Relaxed structures: In2GaAlP4

One point defect at a time was put into In2GaAlP4: Al vacancy; Ga vacancy; In-on-Ga antisite. The perfect cell has 32 atoms. Its lattice was held, and the atoms relaxed.

A neutral Al vacancy in In2GaAlP4 (Pmm2), 32-atom cell, spin-polarized, relaxed in PBE (VASP):
{"group": "Fmm2", "cell": {"a": 16.168, "b": 16.17, "c": 11.498}, "sites": [["Al", "4a", 0, 0, 0.5007], ["Al", "8c", 0, 0.2486, 0.5022], ["Ga", "8b", 0.25, 0.25, 0.4999], ["Ga", "8d", 0.2488, 0, 0.4973], ["In", "16e", 0.1222, 0.1247, 0.2446], ["In", "16e", 0.1246, 0.1227, 0.7552], ["P", "8c", 0, 0.1236, 0.6168], ["P", "8c", 0, 0.1242, 0.1054], ["P", "8d", 0.123, 0, 0.3828], ["P", "8d", 0.1239, 0, 0.8941], ["P", "16e", 0.1243, 0.2489, 0.3857], ["P", "16e", 0.249, 0.1244, 0.6151]]}

A neutral Ga vacancy in In2GaAlP4 (Pmm2), 32-atom cell, spin-polarized, relaxed in PBE (VASP):
{"group": "Fmm2", "cell": {"a": 16.168, "b": 16.17, "c": 11.498}, "sites": [["Al", "8b", 0.25, 0.25, 0.2502], ["Al", "8d", 0.2484, 0, 0.2489], ["Ga", "4a", 0, 0, 0.2494], ["Ga", "8c", 0, 0.2487, 0.2519], ["In", "16e", 0.1228, 0.1248, 0.9948], ["In", "16e", 0.1249, 0.1226, 0.5054], ["P", "8c", 0, 0.1234, 0.3677], ["P", "8c", 0, 0.1243, 0.8561], ["P", "8d", 0.124, 0, 0.1327], ["P", "8d", 0.1249, 0, 0.6439], ["P", "16e", 0.1249, 0.2489, 0.1355], ["P", "16e", 0.2489, 0.1247, 0.3638]]}

A neutral In-on-Ga antisite in In2GaAlP4 (Pmm2), 32-atom cell, relaxed in PBE (VASP):
{"group": "Fmm2", "cell": {"a": 16.168, "b": 16.17, "c": 11.498}, "sites": [["Al", "8b", 0.25, 0.25, 0.2503], ["Al", "8d", 0.2474, 0, 0.2497], ["Ga", "4a", 0, 0, 0.2497], ["Ga", "8c", 0, 0.2473, 0.2505], ["In", "4a", 0, 0, 0.7498], ["In", "16e", 0.1263, 0.1262, 0.4982], ["In", "16e", 0.1264, 0.1261, 0.0018], ["P", "8c", 0, 0.1236, 0.3653], ["P", "8c", 0, 0.1325, 0.8712], ["P", "8d", 0.124, 0, 0.1353], ["P", "8d", 0.1329, 0, 0.6292], ["P", "16e", 0.1256, 0.2494, 0.6372], ["P", "16e", 0.2494, 0.1252, 0.8622]]}
